Computed properties of Zr5Zn4Al (P4/mmm)

Zr5Zn4Al was modelled from Sc5Zn4Al (P4/mmm) by replacing Sc by Zr.

How was it computed?
Structure relaxed by r2SCAN in our DFT code. Also run on that structure: all-electron LDA+SOC (FLEUR). Relaxed separately: the hybrid HSE06 (our DFT code) and PBEsol (our DFT code).

Computing times, on virtual CPUs of a shared AMD EPYC server
Method | k-points | One run
r2SCAN (our DFT code) | 9×9×2 | 38 s on 1 CPU
PBEsol (our DFT code) | 9×9×2 | 23 s on 1 CPU
LDA+SOC (FLEUR) | 9×9×2 | not given
OFR2 (VASP) | 9×9×2 | not given
r2SCAN+SOC (our DFT code) | 9×9×2 | 60 s on 2 CPUs
HSE06 (our DFT code) | 9×9×2 | 84 s on 4 CPUs
HSE12s (our DFT code) | 9×9×2 | 61 s on 4 CPUs
One run is the wall time to compute the 10-atom cell from scratch, at fixed geometry with those k-points, plus any analysis of its bands, orbitals and charges, which differs between methods.

The cell's proportions changed by 23% as it relaxed. r2SCAN: This metal's shear constants change too much with the k-mesh or smearing to give. HSE06 tends to make a metal's bands too wide and its moments too large, so a GGA is often nearer to measurement. The density of states is a broadened average over interpolated bands, and can be 20% or more from the value at the Fermi level itself. A review of the runs doubts the bulk modulus from r2SCAN (our DFT code), as the result may have an error that comes from the set-up or the analysis.

Where are the atoms?
The crystal is tetragonal (P4/mmm). Its primitive cell in extended XYZ format, in Å:
10
Lattice="3.1774 0 0 0 3.1774 0 0 0 18.3478" pbc="T T T"
Al 1.589 1.589 9.174
Zr 0 0 0
Zr 0 0 3.606
Zr 0 0 14.742
Zr 0 0 7.247
Zr 0 0 11.101
Zn 1.589 1.589 1.798
Zn 1.589 1.589 16.55
Zn 1.589 1.589 5.398
Zn 1.589 1.589 12.95

What is known of its stability?
At 0 K, PBEsol finds no imaginary vibration at the zone centre.

What does the calculation predict?
Property | r2SCAN | HSE06 | PBEsol | LDA+SOC
Formation energy (eV/atom) | −0.336 | −0.316 | −0.319 | n/a
Volume per atom (Å³) | 18.52 | 18.65 | 17.97 | n/a
Bulk modulus (GPa) | 99 | 111 | 113 | n/a
Density of states at E_F (states/eV per atom) | 0.53 | 0.39 | 0.67 | 0.61
Shear modulus (GPa) | n/a | 44 | n/a | n/a
Debye temperature from elasticity (K) | n/a | 325 | n/a | n/a

It has no band gap in r2SCAN, and the states at the Fermi level are mainly Zr d. It has none in HSE06 or HSE12s either.